Relaxed structures: PbGeCSi

Films of PbGeCSi with (11-20) faces were cut to different thicknesses. Each has the bulk's composition, and bare surfaces. Indices refer to the conventional cell of the ordered crystal (R3m). The in-plane lattice was held at the bulk's, and all atoms relaxed.

The (11-20) surface of PbGeCSi (R3m), 3.9 Å film, relaxed in PBE (GPAW):
8
Lattice="6.7048 0.0003 0 -2.2333 6.3189 0 0 0 14.9348" pbc="T T F"
Ge 1.126 4.281 5.982
C 5.193 0.72 6.762
Pb -0.983 2.849 7.133
Si 3.605 0.05 7.254
Si 2.489 3.209 7.681
Pb -2.099 6.008 7.801
C 4.076 3.879 8.172
Ge 2.243 1.121 8.953

The (11-20) surface of PbGeCSi (R3m), 5.8 Å film, relaxed in PBE (GPAW):
12
Lattice="6.7048 0.0003 0 -2.2333 6.3189 0 0 0 16.8696" pbc="T T F"
Ge 1.53 3.748 6.076
Pb 5.346 3.157 6.532
C 5.126 0.898 6.72
Si 1.499 6.132 6.68
Pb 6.498 0.033 8.435
Ge 2.431 0.978 8.435
Si 2.379 3.47 8.435
C 4.163 3.985 8.435
C 5.126 0.898 10.15
Si 1.499 6.132 10.189
Pb 5.346 3.157 10.337
Ge 1.53 3.748 10.793

The (11-20) surface of PbGeCSi (R3m), 7.7 Å film, relaxed in PBE (GPAW):
16
Lattice="6.7048 0.0003 0 -2.2333 6.3189 0 0 0 18.8044" pbc="T T F"
Ge 1.546 3.434 6.011
Pb 5.061 3.151 6.285
Si 1.591 5.73 6.567
C 4.564 0.919 7.14
Ge 2.812 1.033 8.329
Si 2.6 3.53 8.303
C 4.356 4.115 8.328
Pb 6.53 0.206 8.452
Pb 5.413 3.365 10.352
Si 3.717 0.371 10.501
C 5.472 0.956 10.476
Ge 1.696 4.193 10.475
C 3.448 4.078 11.665
Si 2.708 2.571 12.238
Pb 3.944 6.31 12.52
Ge 2.662 0.275 12.794
